Computed properties of YSc2N3 (Immm)

The starting structure is that of ScN (Fm-3m), with 1/3 of the Sc replaced by Y in one ordered arrangement.

The geometry is from PBEsol (VASP, 520 eV cutoff) under symmetry constraints. Single-point runs followed with the hybrid HSE03 (VASP) and r2SCAN (GPAW). Values from the machine-learned potential MACE-MPA-0+D3(BJ) follow a separate relaxation.

Computing times, on virtual CPUs of a shared server
Method | k-points | One run
PBEsol (VASP) | 8×8×8 | not given
r2SCAN (GPAW) | 8×8×8 | 9.1 min on 6 CPUs
HSE03 (VASP) | 4×4×4 | not given
MACE-MPA-0+D3(BJ) | n/a | under 1 s on 1 CPU
One run is the wall time to compute the 6-atom cell from scratch, at fixed geometry with those k-points, plus any analysis of its bands, orbitals and charges, which differs between methods.

data_YSc2N3
_symmetry_space_group_name_H-M 'Immm'
_symmetry_Int_Tables_number 71
_cell_length_a 3.25
_cell_length_b 4.629
_cell_length_c 9.775
_cell_angle_alpha 90
_cell_angle_beta 90
_cell_angle_gamma 90
loop_
_atom_site_label
_atom_site_fract_x
_atom_site_fract_y
_atom_site_fract_z
N1 0 0.5 0
N2 0.5 0 0.1757
Sc1 0 0 0.3318
Y1 0 0 0

Y has 6 N at 2.31 to 2.36 Å; Sc has 6 N at 2.23 to 2.32 Å.

Property | Method and value
Band gap (eV) | PBEsol gives 0.00, HSE03 gives 0.72, r2SCAN gives 0.38
Formation energy (eV/atom) | PBEsol gives −1.968, MACE-MPA-0+D3(BJ) gives −1.987
Volume per atom (Å³) | PBEsol gives 12.25, MACE-MPA-0+D3(BJ) gives 12.39
Bulk modulus (GPa) | PBEsol gives 194, MACE-MPA-0+D3(BJ) gives 185
Shear modulus (GPa) | PBEsol gives 146, MACE-MPA-0+D3(BJ) gives 148
Debye temperature from elasticity (K) | PBEsol gives 771, MACE-MPA-0+D3(BJ) gives 776

It has no band gap in PBEsol.

At 0 K, PBEsol finds no imaginary vibration at the zone centre.